Relaxed structures: Ti2Mo9Cu

Shear strain was applied to Ti2Mo9Cu between [100] and [001]. The strain is the decrease of the right angle between them, in hundredths of a radian. Indices refer to the conventional cell of the ordered crystal (C2/m). Only the atoms relaxed in the strained cells.

Ti2Mo9Cu (C2/m), +1.12% shear strain between [100] and [001], relaxed in PBEsol (Quantum ESPRESSO):
{"group": "C2/m", "cell": {"a": 5.35, "b": 8.773, "c": 7.668, "beta": 90.62}, "sites": [["Cu", "2d", 0, 0.5, 0.5], ["Mo", "2c", 0, 0, 0.5], ["Mo", "4g", 0, 0.2555, 0], ["Mo", "4i", 0.1612, 0.5, 0.8318], ["Mo", "8j", 0.1721, 0.2434, 0.3348], ["Ti", "4i", 0.1631, 0, 0.8272]]}

Ti2Mo9Cu (C2/m), +2.25% shear strain between [100] and [001], relaxed in PBEsol (Quantum ESPRESSO):
{"group": "C2/m", "cell": {"a": 5.35, "b": 8.773, "c": 7.668, "beta": 91.27}, "sites": [["Cu", "2d", 0, 0.5, 0.5], ["Mo", "2c", 0, 0, 0.5], ["Mo", "4g", 0, 0.2555, 0], ["Mo", "4i", 0.1608, 0.5, 0.8318], ["Mo", "8j", 0.1726, 0.2434, 0.3347], ["Ti", "4i", 0.1624, 0, 0.8275]]}

Ti2Mo9Cu (C2/m), +3.38% shear strain between [100] and [001], relaxed in PBEsol (Quantum ESPRESSO):
{"group": "C2/m", "cell": {"a": 5.35, "b": 8.773, "c": 7.669, "beta": 91.92}, "sites": [["Cu", "2d", 0, 0.5, 0.5], ["Mo", "2c", 0, 0, 0.5], ["Mo", "4g", 0, 0.2555, 0], ["Mo", "4i", 0.1604, 0.5, 0.8319], ["Mo", "8j", 0.1732, 0.2434, 0.3345], ["Ti", "4i", 0.1617, 0, 0.8279]]}
